Relaxed structures: Mg3Y3Au2Ag

In Mg3Y3Au2Ag, a fraction x of the Mg atoms was replaced by Cd. Every composition used one cell of 9 atoms with 3 of these sites, and the atoms and the lattice relaxed.

Mg3Y3Au2Ag (P-62m), relaxed in PBEsol (our DFT code):
{"group": "P-62m", "cell": {"a": 7.584, "c": 4.017}, "sites": [["Ag", "1a", 0, 0, 0], ["Au", "2d", "1/3", "2/3", 0.5], ["Mg", "3g", 0, 0.7516, 0.5], ["Y", "3f", 0, 0.4156, 0]]}

Mg3Y3Au2Ag (P-62m), relaxed in rMS-RPBEl (VASP):
{"group": "P-62m", "cell": {"a": 7.678, "c": 4.093}, "sites": [["Ag", "1a", 0, 0, 0], ["Au", "2d", "1/3", "2/3", 0.5], ["Mg", "3g", 0, 0.7523, 0.5], ["Y", "3f", 0, 0.4161, 0]]}

Mg3Y3Au2Ag (P-62m), relaxed in HSE06 (our DFT code):
{"group": "P-62m", "cell": {"a": 7.691, "c": 4.055}, "sites": [["Ag", "1a", 0, 0, 0], ["Au", "2d", "1/3", "2/3", 0.5], ["Mg", "3g", 0, 0.752, 0.5], ["Y", "3f", 0, 0.4169, 0]]}

Mg3Y3Au2Ag (P-62m), relaxed in HSEsol+SOC (our DFT code):
{"group": "P-62m", "cell": {"a": 7.612, "c": 3.995}, "sites": [["Ag", "1a", 0, 0, 0], ["Au", "2d", "1/3", "2/3", 0.5], ["Mg", "3g", 0, 0.751, 0.5], ["Y", "3f", 0, 0.4174, 0]]}

Mg2CdY3Au2Ag (Amm2), relaxed in PBEsol (our DFT code):
{"group": "Amm2", "cell": {"a": 3.976, "b": 13.126, "c": 7.618}, "sites": [["Ag", "2a", 0, 0, 0.0086], ["Au", "4e", 0.5, 0.1702, 0.4935], ["Cd", "2b", 0.5, 0, 0.7494], ["Mg", "4e", 0.5, 0.1246, 0.1258], ["Y", "2a", 0, 0, 0.4243], ["Y", "4d", 0, 0.2025, 0.7895]]}

Mg2CdY3Au2Ag (Amm2), relaxed in rMS-RPBEl (VASP):
{"group": "Amm2", "cell": {"a": 4.044, "b": 13.279, "c": 7.717}, "sites": [["Ag", "2a", 0, 0, 0.0096], ["Au", "4e", 0.5, 0.1706, 0.4927], ["Cd", "2b", 0.5, 0, 0.7509], ["Mg", "4e", 0.5, 0.1241, 0.1256], ["Y", "2a", 0, 0, 0.4259], ["Y", "4d", 0, 0.2024, 0.7885]]}

Mg2CdY3Au2Ag (Amm2), relaxed in HSE06 (our DFT code):
{"group": "Amm2", "cell": {"a": 4.013, "b": 13.31, "c": 7.743}, "sites": [["Ag", "2a", 0, 0, 0.0092], ["Au", "4e", 0.5, 0.1704, 0.4931], ["Cd", "2b", 0.5, 0, 0.7497], ["Mg", "4e", 0.5, 0.1245, 0.1261], ["Y", "2a", 0, 0, 0.4255], ["Y", "4d", 0, 0.2032, 0.7886]]}

Mg2CdY3Au2Ag (Amm2), relaxed in HSEsol+SOC (our DFT code):
{"group": "Amm2", "cell": {"a": 3.958, "b": 13.152, "c": 7.655}, "sites": [["Ag", "2a", 0, 0, 0.0076], ["Au", "4e", 0.5, 0.1698, 0.4941], ["Cd", "2b", 0.5, 0, 0.7487], ["Mg", "4e", 0.5, 0.1249, 0.1261], ["Y", "2a", 0, 0, 0.4253], ["Y", "4d", 0, 0.2037, 0.789]]}

MgCd2Y3Au2Ag (Amm2), relaxed in PBEsol (our DFT code):
{"group": "Amm2", "cell": {"a": 3.933, "b": 13.262, "c": 7.587}, "sites": [["Ag", "2a", 0, 0, 0.0073], ["Au", "4e", 0.5, 0.1624, 0.4937], ["Cd", "4e", 0.5, 0.1277, 0.8757], ["Mg", "2b", 0.5, 0, 0.2509], ["Y", "2a", 0, 0, 0.598], ["Y", "4d", 0, 0.2112, 0.2025]]}

MgCd2Y3Au2Ag (Amm2), relaxed in rMS-RPBEl (VASP):
{"group": "Amm2", "cell": {"a": 3.997, "b": 13.433, "c": 7.669}, "sites": [["Ag", "2a", 0, 0, 0.0075], ["Au", "4e", 0.5, 0.1619, 0.493], ["Cd", "4e", 0.5, 0.1277, 0.8769], ["Mg", "2b", 0.5, 0, 0.2499], ["Y", "2a", 0, 0, 0.5983], ["Y", "4d", 0, 0.2121, 0.2022]]}

MgCd2Y3Au2Ag (Amm2), relaxed in HSEsol+SOC (our DFT code):
{"group": "Amm2", "cell": {"a": 3.919, "b": 13.312, "c": 7.603}, "sites": [["Ag", "2a", 0, 0, 0.0068], ["Au", "4e", 0.5, 0.1628, 0.4942], ["Cd", "4e", 0.5, 0.1278, 0.8753], ["Mg", "2b", 0.5, 0, 0.2517], ["Y", "2a", 0, 0, 0.5957], ["Y", "4d", 0, 0.2119, 0.2034]]}

Cd3Y3Au2Ag (P-62m), relaxed in PBEsol (our DFT code):
{"group": "P-62m", "cell": {"a": 7.641, "c": 3.903}, "sites": [["Ag", "1a", 0, 0, 0], ["Au", "2d", "1/3", "2/3", 0.5], ["Cd", "3g", 0, 0.7443, 0.5], ["Y", "3f", 0, 0.4116, 0]]}

Cd3Y3Au2Ag (P-62m), relaxed in rMS-RPBEl (VASP):
{"group": "P-62m", "cell": {"a": 7.731, "c": 3.961}, "sites": [["Ag", "1a", 0, 0, 0], ["Au", "2d", "1/3", "2/3", 0.5], ["Cd", "3g", 0, 0.7446, 0.5], ["Y", "3f", 0, 0.4121, 0]]}

Cd3Y3Au2Ag (P-62m), relaxed in HSE06 (our DFT code):
{"group": "P-62m", "cell": {"a": 7.759, "c": 3.956}, "sites": [["Ag", "1a", 0, 0, 0], ["Au", "2d", "1/3", "2/3", 0.5], ["Cd", "3g", 0, 0.745, 0.5], ["Y", "3f", 0, 0.4136, 0]]}

Cd3Y3Au2Ag (P-62m), relaxed in HSEsol+SOC (our DFT code):
{"group": "P-62m", "cell": {"a": 7.661, "c": 3.891}, "sites": [["Ag", "1a", 0, 0, 0], ["Au", "2d", "1/3", "2/3", 0.5], ["Cd", "3g", 0, 0.7437, 0.5], ["Y", "3f", 0, 0.413, 0]]}
